Relaxed structures: Rb2AcLaS4

In Rb2AcLaS4, one S atom in 16 (next to 2 Ac, 1 La and 3 Rb) was replaced by P or Cl. All runs used one cell of 32 atoms, in which the atoms and the lattice relaxed.

Rb2AcLaS4 (P2/m), relaxed in r2SCAN:
{"group": "P2/m", "cell": {"a": 7.601, "b": 4.388, "c": 8.082, "beta": 108.26}, "sites": [["Ac", "1g", 0.5, 0, 0.5], ["La", "1f", 0, 0.5, 0.5], ["Rb", "1a", 0, 0, 0], ["Rb", "1e", 0.5, 0.5, 0], ["S", "2m", 0.2271, 0, 0.7003], ["S", "2n", 0.2587, 0.5, 0.2963]]}

Rb2AcLaS4 (P2/m), relaxed in PBEsol:
{"group": "P2/m", "cell": {"a": 7.514, "b": 4.337, "c": 7.967, "beta": 108.31}, "sites": [["Ac", "1g", 0.5, 0, 0.5], ["La", "1f", 0, 0.5, 0.5], ["Rb", "1a", 0, 0, 0], ["Rb", "1e", 0.5, 0.5, 0], ["S", "2m", 0.2267, 0, 0.7], ["S", "2n", 0.2584, 0.5, 0.2961]]}

Rb2AcLaS4 (P2/m), relaxed in r2SCAN+D3(BJ):
{"group": "P2/m", "cell": {"a": 7.563, "b": 4.365, "c": 8.019, "beta": 108.31}, "sites": [["Ac", "1g", 0.5, 0, 0.5], ["La", "1f", 0, 0.5, 0.5], ["Rb", "1a", 0, 0, 0], ["Rb", "1e", 0.5, 0.5, 0], ["S", "2m", 0.2276, 0, 0.702], ["S", "2n", 0.2581, 0.5, 0.2945]]}

P substituting for S (next to 2 Ac, 1 La and 3 Rb) in Rb2AcLaS4 (P2/m), 1 in 16, spin-polarized, relaxed in r2SCAN:
32
Lattice="5.1011 0 7.7179 -7.6321 8.749 -0.0075 -7.6321 -8.749 -0.0075" pbc="T T T"
Rb -11.456 -2.169 -0.004
Rb -3.824 -2.206 0.004
Rb -7.632 -0.006 -0.002
Rb -3.794 2.187 0.005
Rb -7.632 4.381 -0.002
P -6.435 -6.562 2.211
S -2.476 -4.367 2.325
S -6.399 -2.219 2.283
S -10.109 -0.007 2.318
S -2.501 -0.006 2.323
S -6.406 2.187 2.272
S -2.501 4.38 2.323
S -6.399 6.594 2.283
La -8.888 -2.197 3.844
Ac -5.091 -0.004 3.841
Ac -5.091 4.379 3.841
Ac -5.055 -4.381 3.879
La -1.256 -2.177 3.851
Ac -12.688 0.007 3.871
La -8.89 2.187 3.851
La -1.305 2.187 3.898
S -3.731 -6.562 5.438
S -7.668 -4.371 5.399
S -3.762 -2.189 5.42
S -7.668 -0.009 5.38
S -0.036 -0.004 5.406
S -3.796 2.187 5.434
S -7.668 4.384 5.38
S -3.762 6.564 5.42
Rb -2.559 -4.345 7.673
Rb -6.307 2.187 7.685
Rb -2.559 8.719 7.673

P substituting for S (next to 2 Ac, 1 La and 3 Rb) in Rb2AcLaS4 (P2/m), 1 in 16, spin-polarized, relaxed in PBEsol:
32
Lattice="5.0406 0 7.6009 -7.5432 8.6468 -0.0064 -7.5432 -8.6468 -0.0064" pbc="T T T"
Rb -3.779 -2.179 0.003
Rb -11.323 -2.145 -0.004
Rb -7.544 -0.007 -0.001
Rb -3.748 2.162 0.003
Rb -7.544 4.33 -0.001
P -6.357 -6.485 2.204
S -6.326 -2.19 2.247
S -6.334 2.162 2.235
S -6.326 6.513 2.247
S -2.447 -4.316 2.289
S -9.99 -0.008 2.282
S -2.469 -0.002 2.29
S -2.469 4.326 2.29
Ac -5 -8.638 3.816
Ac -5 -4.332 3.816
La -8.784 -2.17 3.784
La -1.241 -2.153 3.791
Ac -5.033 -0.002 3.781
La -8.789 2.162 3.791
La -1.289 2.162 3.845
Ac -5.033 4.326 3.781
S -7.582 -4.317 5.317
S -3.716 -2.168 5.339
S -7.58 -0.009 5.296
S -0.039 -0.007 5.323
S -7.58 4.332 5.296
S -3.716 6.491 5.339
S -3.683 -6.485 5.357
S -3.755 2.162 5.356
Rb -2.524 -4.303 7.562
Rb -6.245 2.162 7.575
Rb -2.524 8.626 7.562

P substituting for S (next to 2 Ac, 1 La and 3 Rb) in Rb2AcLaS4 (P2/m), 1 in 16, spin-polarized, relaxed in r2SCAN+D3(BJ):
32
Lattice="5.0752 0 7.6559 -7.5934 8.7039 -0.0074 -7.5934 -8.7039 -0.0074" pbc="T T T"
Rb -11.396 -2.158 -0.004
Rb -3.803 -2.193 0.004
Rb -7.594 -0.007 -0.003
Rb -3.775 2.176 0.004
Rb -7.594 4.359 -0.003
P -6.402 -6.528 2.182
S -6.374 2.176 2.239
S -2.464 -4.344 2.293
S -6.368 -2.207 2.252
S -10.057 -0.008 2.285
S -2.487 -0.005 2.293
S -2.487 4.357 2.293
S -6.368 6.559 2.252
Ac -5.032 -8.696 3.846
Ac -5.032 -4.36 3.846
La -8.843 -2.185 3.814
La -1.25 -2.167 3.821
Ac -5.066 -0.004 3.809
La -8.845 2.176 3.82
Ac -5.066 4.356 3.809
La -1.297 2.176 3.868
S -3.711 -6.528 5.406
S -7.629 -4.348 5.369
S -3.742 -2.177 5.389
S -7.629 -0.008 5.351
S -0.035 -0.004 5.377
S -3.776 2.176 5.403
S -7.629 4.36 5.351
S -3.742 6.529 5.389
Rb -2.546 -4.32 7.613
Rb -6.273 2.176 7.624
Rb -2.546 8.672 7.613

Cl substituting for S (next to 2 Ac, 1 La and 3 Rb) in Rb2AcLaS4 (P2/m), 1 in 16, relaxed in r2SCAN:
32
Lattice="5.0656 0 7.6692 -7.591 8.7503 0.0006 -7.591 -8.7503 0.0006" pbc="T T T"
Rb -11.392 -2.189 0.006
Rb -3.8 -2.186 0.006
Rb -7.588 -0.007 0.012
Rb -3.805 2.188 0.004
Rb -7.588 4.383 0.012
Cl -6.351 -6.563 2.171
S -6.382 2.188 2.248
S -2.503 -4.374 2.289
S -6.359 -2.224 2.254
S -10.094 -0.002 2.289
S -2.464 0.027 2.291
S -2.464 4.348 2.291
S -6.359 6.599 2.254
La -8.84 -2.201 3.824
La -1.249 -2.175 3.824
Ac -5.078 0.003 3.816
La -8.852 2.188 3.83
Ac -5.078 4.372 3.816
Ac -5.004 -4.303 3.905
La -1.376 2.188 3.916
Ac -5.004 8.678 3.905
S -3.765 -6.563 5.407
S -7.624 -4.403 5.359
S -3.741 -2.17 5.426
S -7.641 -0.003 5.385
S -0.033 0.028 5.358
S -3.766 2.188 5.433
S -7.641 4.378 5.385
S -3.741 6.545 5.426
Rb -2.538 -4.341 7.64
Rb -6.272 2.188 7.632
Rb -2.538 8.716 7.64

Cl substituting for S (next to 2 Ac, 1 La and 3 Rb) in Rb2AcLaS4 (P2/m), 1 in 16, relaxed in PBEsol:
32
Lattice="5.0052 0 7.5603 -7.4991 8.6441 -0.0005 -7.4991 -8.6441 -0.0005" pbc="T T T"
Rb -11.252 -2.161 0.005
Rb -3.753 -2.161 0.005
Rb -7.497 -0.007 0.011
Rb -3.758 2.161 0.004
Rb -7.497 4.329 0.011
Cl -6.279 -6.483 2.148
S -6.285 -2.197 2.219
S -6.308 2.161 2.212
S -6.285 6.519 2.219
S -2.47 -4.32 2.256
S -9.969 -0.002 2.256
S -2.43 0.027 2.258
S -2.43 4.295 2.258
Ac -4.946 -4.256 3.847
La -8.733 -2.173 3.769
La -1.234 -2.149 3.769
Ac -5.015 0.002 3.758
La -8.745 2.161 3.775
Ac -5.015 4.32 3.758
Ac -4.946 8.578 3.847
La -1.351 2.161 3.857
S -3.714 -6.483 5.335
S -7.536 -4.347 5.284
S -3.692 -2.143 5.348
S -7.55 -0.003 5.307
S -0.037 0.025 5.285
S -7.55 4.325 5.307
S -3.692 6.465 5.348
S -3.718 2.161 5.354
Rb -2.507 -4.286 7.529
Rb -6.193 2.161 7.518
Rb -2.507 8.608 7.529

Cl substituting for S (next to 2 Ac, 1 La and 3 Rb) in Rb2AcLaS4 (P2/m), 1 in 16, relaxed in r2SCAN+D3(BJ):
32
Lattice="5.0393 0 7.6089 -7.551 8.7046 0.0001 -7.551 -8.7046 0.0001" pbc="T T T"
Rb -11.328 -2.18 0.007
Rb -3.777 -2.173 0.006
Rb -7.547 -0.007 0.015
Rb -3.784 2.176 0.004
Rb -7.547 4.36 0.015
Cl -6.32 -6.528 2.142
S -6.327 -2.213 2.223
S -6.349 2.176 2.216
S -6.327 6.566 2.223
S -2.49 -4.351 2.257
S -10.041 -0.001 2.257
S -2.449 0.027 2.259
S -2.449 4.326 2.259
La -8.794 -2.188 3.794
La -1.243 -2.164 3.794
Ac -5.049 0.002 3.784
La -8.806 2.176 3.798
Ac -5.049 4.35 3.784
Ac -4.98 -4.284 3.873
La -1.364 2.176 3.885
Ac -4.98 8.636 3.873
S -7.585 -4.379 5.331
S -0.034 0.026 5.331
S -3.744 -6.528 5.378
S -3.722 -2.159 5.394
S -7.6 -0.003 5.354
S -3.746 2.176 5.401
S -7.6 4.355 5.354
S -3.722 6.511 5.394
Rb -2.523 -4.321 7.582
Rb -6.243 2.176 7.57
Rb -2.523 8.673 7.582
